Relaxed structures: Co2Cu2Al

Films of Co2Cu2Al with (001) faces were cut to different thicknesses. Each has the bulk's composition, and bare surfaces. Indices refer to the conventional cell of the ordered crystal (I4/mmm). The in-plane lattice was held at the bulk's, and all atoms relaxed.

The (001) surface of Co2Cu2Al (I4/mmm), 7.3 Å film, spin-polarized, relaxed in PBE (VASP):
5
Lattice="2.8305 0 0 0 2.8305 0 0 0 18.8197" pbc="T T F"
Cu 1.415 1.415 6.532
Co 0 0 7.988
Al 1.415 1.415 9.41
Co 0 0 10.832
Cu 1.415 1.415 12.287

The (001) surface of Co2Cu2Al (I4/mmm), 14.6 Å film, spin-polarized, relaxed in PBE (VASP):
10
Lattice="2.8305 0 0 0 2.8305 0 0 0 26.1057" pbc="T T F"
Cu 1.415 1.415 6.543
Co 0 0 7.992
Al 1.415 1.415 9.445
Co 0 0 10.839
Cu 1.415 1.415 12.325
Cu 0 0 13.781
Co 1.415 1.415 15.267
Al 0 0 16.661
Co 1.415 1.415 18.114
Cu 0 0 19.562

The (001) surface of Co2Cu2Al (I4/mmm), 21.9 Å film, spin-polarized, relaxed in PBE (VASP):
15
Lattice="2.8305 0 0 0 2.8305 0 0 0 33.3918" pbc="T T F"
Cu 1.415 1.415 6.549
Co 0 0 7.997
Al 1.415 1.415 9.448
Co 0 0 10.845
Cu 1.415 1.415 12.331
Cu 0 0 13.791
Co 1.415 1.415 15.274
Al 0 0 16.696
Co 1.415 1.415 18.118
Cu 0 0 19.601
Cu 1.415 1.415 21.061
Co 0 0 22.547
Al 1.415 1.415 23.943
Co 0 0 25.395
Cu 1.415 1.415 26.843
